Relaxed structures from a DFT study of Ga on Al's site in AlP (F-43m)

They can include metastable forms and reference structures, such as a clean host or a free molecule. Learned potentials proposed many of the starting structures, and made any amorphous part.

A periodic cell (Al26GaP27), relaxed in r2SCAN:
54
Lattice="-8.2175 0 8.2175 0 8.2175 8.2175 -8.2175 8.2175 0" pbc="T T T"
Al -0.007 2.738 2.74
Al -2.747 5.473 2.738
Al -5.486 8.211 2.739
P -4.119 4.107 4.108
P -6.857 6.847 4.109
P -9.594 9.586 4.106
Al -2.747 2.735 5.476
Al -5.487 5.474 5.479
Al -0.009 5.478 5.479
Al -8.226 8.214 5.477
Al -2.751 8.212 5.476
Al -5.487 10.955 5.478
P -6.858 4.107 6.848
P -9.597 6.847 6.846
P -4.12 6.849 6.848
P -12.336 9.587 6.846
P -6.857 9.587 6.845
P -9.597 12.326 6.846
Al -5.485 2.737 8.217
Al -8.227 5.475 8.216
Al -2.747 5.478 8.216
Al -10.966 8.215 8.216
Al -5.489 8.215 8.217
Ga -0.015 8.228 8.215
Al -8.226 10.954 8.216
Al -2.751 10.957 8.217
Al -5.49 13.695 8.218
P -9.594 4.106 9.585
P -12.334 6.847 9.586
P -6.857 6.846 9.586
P -15.067 9.591 9.594
P -9.596 9.588 9.585
P -4.117 9.585 9.585
P -12.333 12.329 9.586
P -6.857 12.325 9.587
P -9.597 15.063 9.589
Al -5.486 5.477 10.957
Al -8.226 8.215 10.954
Al -2.748 8.214 10.956
Al -10.966 10.953 10.955
Al -5.487 10.951 10.955
Al -8.225 13.694 10.954
P -9.596 6.848 12.324
P -12.337 9.587 12.325
P -6.858 9.588 12.325
P -15.074 12.329 12.327
P -9.598 12.328 12.321
P -12.335 15.066 12.326
Al -5.489 8.214 13.695
Al -8.227 10.958 13.692
Al -10.965 13.693 13.694
P -9.606 9.596 15.054
P -12.337 12.33 15.064
P -15.077 15.065 15.065

A periodic cell (Al26GaP27, charge +2), relaxed in r2SCAN:
54
Lattice="-8.2175 0 8.2175 0 8.2175 8.2175 -8.2175 8.2175 0" pbc="T T T"
Al -5.353 5.444 0.105
Al -5.483 8.032 2.628
Al -5.457 2.754 2.759
Al -0.224 3.115 3.114
P -4.054 4.112 4.111
P -6.874 6.805 4.069
P -9.515 9.559 4.096
Al -5.499 5.437 5.447
Al -2.918 8.21 5.388
Al -10.933 5.475 5.47
Al -8.152 8.195 5.494
Al -13.572 8.315 5.456
Al -10.842 11.028 5.469
Al -5.499 10.955 5.505
Al -0.023 5.717 5.711
P -6.884 4.063 6.804
P -9.538 6.825 6.824
P -4.186 6.831 6.83
P -12.138 9.61 6.796
P -6.852 9.604 6.867
P -9.556 12.404 6.925
Al -5.487 2.62 8.028
Al -2.916 5.393 8.216
Al -8.162 5.484 8.2
Al -10.847 8.204 8.212
Al -5.497 8.219 8.226
Ga -0.582 8.258 8.243
Al -2.792 10.973 8.233
Al -8.194 10.975 8.251
P -14.889 8.826 8.838
P -9.529 4.094 9.561
P -12.145 6.794 9.61
P -6.859 6.864 9.6
P -9.565 9.61 9.605
P -4.124 9.597 9.592
P -12.507 12.211 9.574
P -6.82 12.347 9.607
P -9.774 14.951 9.636
Al -11.029 10.923 10.915
Al -8.25 13.656 10.948
Al -10.852 5.463 11.021
Al -5.504 5.505 10.96
Al -8.198 8.248 10.974
Al -2.793 8.239 10.977
P -12.5 9.581 12.205
P -6.82 9.601 12.344
P -9.652 12.292 12.28
P -12.325 15.058 12.338
P -9.564 6.919 12.392
P -15.055 12.53 12.533
Al -8.254 10.948 13.643
P -9.778 9.635 14.929
P -12.323 12.346 15.053
P -14.782 15.384 15.397

A periodic cell (Al63GaP64), relaxed in r2SCAN:
128
Lattice="-10.9567 0 10.9567 0 10.9567 10.9567 -10.9567 10.9567 0" pbc="T T T"
Al -2.742 2.741 0.001
Al -5.479 5.478 0
Al -8.22 8.218 0.002
Al -8.217 5.476 2.74
Al -2.737 5.475 2.738
Al -10.955 8.217 2.738
Al -5.477 8.215 2.74
Al -13.695 10.955 2.74
Al -8.216 10.951 2.74
Al -10.955 13.696 2.741
P -4.108 4.109 4.108
P -6.847 6.848 4.109
P -9.587 9.587 4.11
P -12.324 12.327 4.107
Al -5.478 -0.001 5.478
Al -8.218 2.737 5.479
Al -10.957 5.478 5.477
Al -5.477 5.476 5.478
Al 0 5.478 5.479
Al -13.695 8.216 5.478
Al -8.217 8.215 5.479
Al -2.739 8.216 5.478
Al -10.956 10.955 5.479
Al -5.479 10.955 5.478
Al -13.694 13.693 5.477
Al -8.217 13.694 5.479
P -6.848 4.11 6.848
P -9.587 6.849 6.848
P -4.109 6.849 6.847
P -12.326 9.588 6.848
P -6.848 9.588 6.848
P -15.065 12.328 6.847
P -9.587 12.328 6.848
P -12.326 15.066 6.847
Al -10.957 2.741 8.214
Al -5.478 2.737 8.217
Al -13.697 5.478 8.217
Al -8.218 5.476 8.218
Al -2.739 5.476 8.217
Al -16.436 8.216 8.218
Al -10.957 8.216 8.218
Al -5.479 8.216 8.218
Al 0 8.218 8.219
Al -13.696 10.955 8.218
Al -8.217 10.955 8.218
Al -2.742 10.952 8.217
Al -10.956 13.694 8.218
Al -5.479 13.695 8.217
Al -8.218 16.435 8.218
P -9.588 4.109 9.588
P -12.326 6.849 9.587
P -6.848 6.849 9.587
P -15.066 9.588 9.587
P -9.587 9.588 9.587
P -4.111 9.589 9.588
P -17.805 12.327 9.586
P -12.327 12.328 9.587
P -6.849 12.328 9.586
P -15.066 15.067 9.587
P -9.588 15.067 9.587
P -12.327 17.806 9.586
Ga -10.963 0.012 10.955
Al -10.956 5.477 10.957
Al -5.477 5.478 10.957
Al -13.696 8.216 10.957
Al -8.218 8.216 10.957
Al -2.738 8.219 10.956
Al -16.435 10.955 10.956
Al -10.957 10.955 10.957
Al -5.48 10.956 10.957
Al -19.172 13.695 10.957
Al -13.696 13.694 10.957
Al -8.218 13.695 10.957
Al -10.957 16.434 10.957
P -12.324 4.107 12.326
P -15.065 6.848 12.326
P -9.587 6.849 12.326
P -17.803 9.587 12.326
P -12.326 9.588 12.326
P -6.849 9.588 12.326
P -20.537 12.331 12.334
P -15.066 12.328 12.326
P -9.588 12.328 12.326
P -4.108 12.326 12.325
P -17.804 15.068 12.327
P -12.327 15.067 12.326
P -6.848 15.066 12.326
P -15.064 17.808 12.325
P -9.587 17.805 12.327
P -12.327 20.543 12.329
Al -8.217 5.478 13.696
Al -10.957 8.216 13.696
Al -5.478 8.216 13.696
Al -13.696 10.955 13.696
Al -8.218 10.956 13.696
Al -16.435 13.694 13.696
Al -10.957 13.695 13.696
Al -5.477 13.693 13.695
Al -13.696 16.435 13.696
P -12.326 6.849 15.065
P -15.065 9.588 15.065
P -9.588 9.589 15.065
P -17.805 12.326 15.065
P -12.327 12.328 15.065
P -6.848 12.328 15.065
P -20.543 15.068 15.067
P -15.066 15.068 15.065
P -9.587 15.067 15.065
P -17.805 17.807 15.066
P -12.326 17.808 15.064
P -15.066 20.545 15.065
Al -8.218 8.216 16.436
Al -10.957 10.956 16.434
Al -13.697 13.695 16.434
Al -16.435 16.434 16.435
P -12.326 9.589 17.803
P -15.066 12.327 17.804
P -9.589 12.328 17.805
P -17.805 15.068 17.805
P -12.328 15.069 17.802
P -20.545 17.808 17.806
P -15.066 17.807 17.804
P -17.805 20.546 17.805
Al -8.219 10.955 19.174
P -12.337 12.336 20.533
P -15.068 15.069 20.543
P -17.807 17.808 20.545
P -20.546 20.545 20.545

A periodic cell (Al26GaP27), relaxed in HSE06:
54
Lattice="-8.2175 0 8.2175 0 8.2175 8.2175 -8.2175 8.2175 0" pbc="T T T"
Al -0.007 2.738 2.74
Al -2.747 5.473 2.738
Al -5.486 8.211 2.739
P -4.119 4.107 4.108
P -6.857 6.847 4.109
P -9.594 9.586 4.106
Al -2.747 2.735 5.476
Al -5.487 5.474 5.479
Al -0.009 5.478 5.479
Al -8.226 8.214 5.477
Al -2.751 8.212 5.476
Al -5.487 10.955 5.478
P -6.858 4.107 6.848
P -9.597 6.847 6.846
P -4.12 6.849 6.848
P -12.336 9.587 6.846
P -6.857 9.587 6.845
P -9.597 12.326 6.846
Al -5.485 2.737 8.217
Al -8.227 5.475 8.216
Al -2.747 5.478 8.216
Al -10.966 8.215 8.216
Al -5.489 8.215 8.217
Ga -0.015 8.228 8.215
Al -8.226 10.954 8.216
Al -2.751 10.957 8.217
Al -5.49 13.695 8.218
P -9.594 4.106 9.585
P -12.334 6.847 9.586
P -6.857 6.846 9.586
P -15.067 9.591 9.594
P -9.596 9.588 9.585
P -4.117 9.585 9.585
P -12.333 12.329 9.586
P -6.857 12.325 9.587
P -9.597 15.063 9.589
Al -5.486 5.477 10.957
Al -8.226 8.215 10.954
Al -2.748 8.214 10.956
Al -10.966 10.953 10.955
Al -5.487 10.951 10.955
Al -8.225 13.694 10.954
P -9.596 6.848 12.324
P -12.337 9.587 12.325
P -6.858 9.588 12.325
P -15.074 12.329 12.327
P -9.598 12.328 12.321
P -12.335 15.066 12.326
Al -5.489 8.214 13.695
Al -8.227 10.958 13.692
Al -10.965 13.693 13.694
P -9.606 9.596 15.054
P -12.337 12.33 15.064
P -15.077 15.065 15.065

A periodic cell (Al26GaP27, charge +2), relaxed in HSE06:
54
Lattice="-8.2175 0 8.2175 0 8.2175 8.2175 -8.2175 8.2175 0" pbc="T T T"
Al -5.351 5.445 0.105
Al -5.474 8.019 2.635
Al -5.462 2.755 2.762
Al -0.231 3.125 3.122
P -4.058 4.111 4.113
P -6.88 6.808 4.076
P -9.522 9.555 4.091
Al -5.498 5.44 5.447
Al -2.924 8.21 5.38
Al -10.934 5.477 5.472
Al -8.153 8.202 5.498
Al -13.57 8.314 5.455
Al -5.501 10.947 5.503
Al -10.838 11.032 5.466
Al -0.025 5.719 5.711
P -6.885 4.073 6.805
P -9.534 6.823 6.825
P -4.181 6.83 6.829
P -12.133 9.611 6.789
P -6.851 9.604 6.874
P -9.555 12.408 6.926
Al -5.483 2.622 8.016
Al -2.921 5.388 8.219
Al -8.16 5.487 8.208
Al -10.847 8.203 8.209
Al -5.492 8.217 8.224
Al -2.8 10.973 8.226
Ga -0.58 8.269 8.256
Al -8.196 10.976 8.251
P -14.869 8.82 8.837
P -9.536 4.091 9.556
P -12.137 6.789 9.609
P -6.858 6.871 9.601
P -9.564 9.606 9.602
P -4.129 9.599 9.593
P -12.507 12.202 9.576
P -6.821 12.346 9.604
P -9.779 14.943 9.643
Al -11.021 10.923 10.913
Al -10.85 5.46 11.027
Al -5.508 5.5 10.952
Al -8.198 8.25 10.975
Al -2.804 8.234 10.977
Al -8.247 13.652 10.952
P -12.497 9.586 12.196
P -6.822 9.6 12.347
P -9.653 12.294 12.284
P -12.333 15.048 12.335
P -9.562 6.922 12.394
P -15.05 12.537 12.542
Al -8.25 10.954 13.643
P -9.782 9.636 14.92
P -12.33 12.346 15.044
P -14.773 15.386 15.398

A periodic cell (Al26GaP27), relaxed in DD-RSH-CAM:
54
Lattice="-8.2175 0 8.2175 0 8.2175 8.2175 -8.2175 8.2175 0" pbc="T T T"
Al -0.007 2.738 2.74
Al -2.747 5.473 2.738
Al -5.486 8.211 2.739
P -4.119 4.107 4.108
P -6.857 6.847 4.109
P -9.594 9.586 4.106
Al -2.747 2.735 5.476
Al -5.487 5.474 5.479
Al -0.009 5.478 5.479
Al -8.226 8.214 5.477
Al -2.751 8.212 5.476
Al -5.487 10.955 5.478
P -6.858 4.107 6.848
P -9.597 6.847 6.846
P -4.12 6.849 6.848
P -12.336 9.587 6.846
P -6.857 9.587 6.845
P -9.597 12.326 6.846
Al -5.485 2.737 8.217
Al -8.227 5.475 8.216
Al -2.747 5.478 8.216
Al -10.966 8.215 8.216
Al -5.489 8.215 8.217
Ga -0.015 8.228 8.215
Al -8.226 10.954 8.216
Al -2.751 10.957 8.217
Al -5.49 13.695 8.218
P -9.594 4.106 9.585
P -12.334 6.847 9.586
P -6.857 6.846 9.586
P -15.067 9.591 9.594
P -9.596 9.588 9.585
P -4.117 9.585 9.585
P -12.333 12.329 9.586
P -6.857 12.325 9.587
P -9.597 15.063 9.589
Al -5.486 5.477 10.957
Al -8.226 8.215 10.954
Al -2.748 8.214 10.956
Al -10.966 10.953 10.955
Al -5.487 10.951 10.955
Al -8.225 13.694 10.954
P -9.596 6.848 12.324
P -12.337 9.587 12.325
P -6.858 9.588 12.325
P -15.074 12.329 12.327
P -9.598 12.328 12.321
P -12.335 15.066 12.326
Al -5.489 8.214 13.695
Al -8.227 10.958 13.692
Al -10.965 13.693 13.694
P -9.606 9.596 15.054
P -12.337 12.33 15.064
P -15.077 15.065 15.065

A periodic cell (Al26GaP27, charge +2), relaxed in DD-RSH-CAM:
54
Lattice="-8.2175 0 8.2175 0 8.2175 8.2175 -8.2175 8.2175 0" pbc="T T T"
Al -5.35 5.444 0.107
Al -5.473 8.018 2.637
Al -5.462 2.754 2.762
Al -0.228 3.124 3.12
P -4.058 4.111 4.113
P -6.88 6.808 4.076
P -9.521 9.554 4.09
Al -5.498 5.44 5.447
Al -2.926 8.21 5.378
Al -10.934 5.477 5.472
Al -8.153 8.202 5.498
Al -13.569 8.316 5.454
Al -5.502 10.946 5.503
Al -10.836 11.033 5.465
Al -0.023 5.72 5.712
P -6.885 4.074 6.805
P -9.534 6.823 6.825
P -4.181 6.83 6.829
P -12.131 9.612 6.789
P -6.851 9.604 6.875
P -9.555 12.409 6.926
Al -5.482 2.623 8.015
Al -2.923 5.386 8.218
Al -8.16 5.487 8.208
Al -10.846 8.202 8.209
Al -5.492 8.216 8.224
Al -2.802 10.974 8.225
Ga -0.583 8.266 8.253
Al -8.196 10.976 8.25
P -14.864 8.822 8.84
P -9.536 4.091 9.554
P -12.135 6.789 9.61
P -6.858 6.872 9.601
P -9.563 9.606 9.602
P -4.129 9.6 9.592
P -12.508 12.201 9.577
P -6.821 12.345 9.604
P -9.786 14.935 9.65
Al -11.021 10.923 10.912
Al -10.849 5.458 11.027
Al -5.508 5.5 10.951
Al -8.198 8.25 10.975
Al -2.806 8.234 10.978
Al -8.246 13.651 10.954
P -12.498 9.588 12.195
P -6.822 9.6 12.346
P -9.654 12.294 12.284
P -12.334 15.047 12.336
P -9.562 6.922 12.394
P -15.049 12.538 12.542
Al -8.249 10.955 13.642
P -9.788 9.643 14.912
P -12.332 12.348 15.043
P -14.766 15.388 15.399
